Relaxed structures: Ba2ZrTiO6

In Ba2ZrTiO6, one Ba atom in 8 was replaced by Sr, La or Pb. All runs used one cell of 40 atoms, in which the atoms and the lattice relaxed.

Ba2ZrTiO6 (Fm-3m), relaxed in PW91 (SIESTA):
{"group": "Fm-3m", "cell": {"a": 8.246}, "sites": [["Ba", "8c", 0.25, 0.25, 0.25], ["O", "24e", 0, 0, 0.2571], ["Ti", "4b", 0, 0, 0.5], ["Zr", "4a", 0, 0, 0]]}

Sr substituting for Ba in Ba2ZrTiO6 (Fm-3m), 1 in 8, relaxed in PBEsol (VASP):
{"group": "P-43m", "cell": {"a": 8.131}, "sites": [["Ba", "1a", 0, 0, 0], ["Ba", "3c", 0, 0.5, 0.5], ["Ba", "3d", 0, 0, 0.5], ["O", "12i", 0.0074, 0.2508, 0.7492], ["O", "12i", 0.2523, 0.2523, 0.5071], ["Sr", "1b", 0.5, 0.5, 0.5], ["Ti", "4e", 0.2509, 0.2509, 0.7491], ["Zr", "4e", 0.2508, 0.2508, 0.2508]]}

La substituting for Ba in Ba2ZrTiO6 (Fm-3m), 1 in 8, spin-polarized, relaxed in PBEsol (VASP):
{"group": "P-43m", "cell": {"a": 8.13}, "sites": [["Ba", "1a", 0, 0, 0], ["Ba", "3c", 0, 0.5, 0.5], ["Ba", "3d", 0, 0, 0.5], ["La", "1b", 0.5, 0.5, 0.5], ["O", "12i", 0.0077, 0.252, 0.748], ["O", "12i", 0.2575, 0.2575, 0.506], ["Ti", "4e", 0.2509, 0.2509, 0.7491], ["Zr", "4e", 0.2503, 0.2503, 0.2503]]}

Pb substituting for Ba in Ba2ZrTiO6 (Fm-3m), 1 in 8, relaxed in PBEsol (VASP):
{"group": "P-43m", "cell": {"a": 8.135}, "sites": [["Ba", "1a", 0, 0, 0], ["Ba", "3c", 0, 0.5, 0.5], ["Ba", "3d", 0, 0, 0.5], ["O", "12i", 0.0069, 0.2503, 0.7497], ["O", "12i", 0.2503, 0.2503, 0.5077], ["Pb", "1b", 0.5, 0.5, 0.5], ["Ti", "4e", 0.25, 0.25, 0.75], ["Zr", "4e", 0.2511, 0.2511, 0.2511]]}

Pb substituting for Ba in Ba2ZrTiO6 (Fm-3m), 1 in 8, relaxed in PW91 (SIESTA):
{"group": "P-43m", "cell": {"a": 8.235}, "sites": [["Ba", "1a", 0, 0, 0], ["Ba", "3c", 0, 0.5, 0.5], ["Ba", "3d", 0, 0, 0.5], ["O", "12i", 0.007, 0.2503, 0.7497], ["O", "12i", 0.2503, 0.2503, 0.5074], ["Pb", "1b", 0.5, 0.5, 0.5], ["Ti", "4e", 0.2499, 0.2499, 0.7501], ["Zr", "4e", 0.2513, 0.2513, 0.2513]]}
